Crystal record: Fe2Cu4InGa (P4/mmm)

This crystal was derived from Fe2Rh4InGa (P4/mmm) by replacing Rh by Cu.

Method
The geometry is from PBEsol (VASP, 500 eV cutoff) under symmetry constraints. Single-point runs followed with r2SCAN (GPAW) and MGGAC (VASP).

Computing times, on virtual CPUs of a shared Intel Xeon server
Method | k-points | One run
PBEsol (VASP) | 9×9×6 | not given
r2SCAN (GPAW) | 9×9×6 | 8.9 min on 8 CPUs
MGGAC (VASP) | 9×9×6 | not given
PBEsol+DMFT (w2dynamics) | 12×12×6 | not given
One run is the wall time to compute the 8-atom cell from scratch, at fixed geometry with those k-points, plus any analysis of its bands, orbitals and charges, which differs between methods. DMFT's k-points and times are for primitive cells, which can have fewer atoms, and one run covers its bands and all the iterations of its loop.

The cell's proportions changed by 25% as it relaxed. The anisotropy is the energy with the spins across an axis, as a mean over such directions, less that with them along it. Here that axis is the crystal's main axis of symmetry. It is the spin-orbit part alone, with no dipolar or shape energy, for a perfectly ordered crystal at 0 K, from the magnetic force theorem on a finer k-mesh than the one listed (in the first method, 17×17×9). In tests on 17 metals, PBEsol gave the measured sign for 16, but came within a factor of two for only 10. MGGAC is a meta-GGA whose exchange comes from a model hole and depends on the kinetic energy density alone. Bulk Fe2Cu4InGa was computed with parallel spins. At its relaxed geometry under PBEsol, one antiparallel start ends within 15 meV per magnetic atom, so the true order is left open.

Properties
Property | Method and value
Formation energy (eV/atom) | PBEsol gives 0.116
Spin moment per atom (μB) | PBEsol gives 0.63, r2SCAN gives 0.71, MGGAC gives 0.71
Volume per atom (Å³) | PBEsol gives 12.85
Magnetocrystalline anisotropy (positive for an easy axis), in meV/atom | PBEsol gives 0.023

It has no band gap in PBEsol, and the states at the Fermi level are mainly Fe d. The machine-learned potential SevenNet-l3i5 has no result, as it relaxes the crystal to another structure. Dynamical mean-field theory (PBEsol+DMFT in w2dynamics; U = 6.6 eV and J = 0.82 eV on Fe d) describes the paramagnet at 600 K. Such results depend on U and J. The paramagnet is a bad metal, in which d electrons of Fe scatter too strongly to form quasiparticles, so it has no mass enhancement. It has unscreened d moments of up to 2.2 μB.

Stability
In PBEsol it is unstable against its elements.

Structure
The crystal is tetragonal (P4/mmm). Its primitive cell in extended XYZ format, in Å:
8
Lattice="3.7769 0 0 0 3.7769 0 0 0 7.2062" pbc="T T T"
Fe 0 0 0
Fe 1.888 1.888 3.603
Ga 1.888 1.888 0
Cu 0 1.888 1.711
Cu 0 1.888 5.495
Cu 1.888 0 1.711
Cu 1.888 0 5.495
In 0 0 3.603